Relaxed structures: TaSe2

Biaxial strain was applied to TaSe2 in the (0001) plane. Positive strain is tensile. The atoms and the rest of the lattice relaxed, so that the only stress is the imposed one.

TaSe2 (P63/mmc), -1.2% biaxial strain in the (0001) plane, relaxed in PBE+D3(BJ) (GPAW):
{"group": "P6_3/mmc", "cell": {"a": 3.386, "c": 24.674}, "sites": [["Se", "4f", "1/3", "2/3", 0.0687], ["Se", "4f", "1/3", "2/3", 0.6814], ["Ta", "2a", 0, 0, 0], ["Ta", "2b", 0, 0, 0.25]]}

TaSe2 (P63/mmc), -2.4% biaxial strain in the (0001) plane, relaxed in PBE+D3(BJ) (GPAW):
{"group": "P6_3/mmc", "cell": {"a": 3.345, "c": 24.792}, "sites": [["Se", "4f", "1/3", "2/3", 0.0691], ["Se", "4f", "1/3", "2/3", 0.6812], ["Ta", "2a", 0, 0, 0], ["Ta", "2b", 0, 0, 0.25]]}

TaSe2 (P63/mmc), -3.6% biaxial strain in the (0001) plane, relaxed in PBE+D3(BJ) (GPAW):
{"group": "P6_3/mmc", "cell": {"a": 3.304, "c": 24.913}, "sites": [["Se", "4f", "1/3", "2/3", 0.0694], ["Se", "4f", "1/3", "2/3", 0.6809], ["Ta", "2a", 0, 0, 0], ["Ta", "2b", 0, 0, 0.25]]}

TaSe2 (P63/mmc), -3.6% biaxial strain in the (0001) plane, other dimensions held, relaxed in PBE+D3(BJ) (GPAW):
{"group": "P6_3/mmc", "cell": {"a": 3.304, "c": 24.55}, "sites": [["Se", "4f", "1/3", "2/3", 0.0703], ["Se", "4f", "1/3", "2/3", 0.6801], ["Ta", "2a", 0, 0, 0], ["Ta", "2b", 0, 0, 0.25]]}
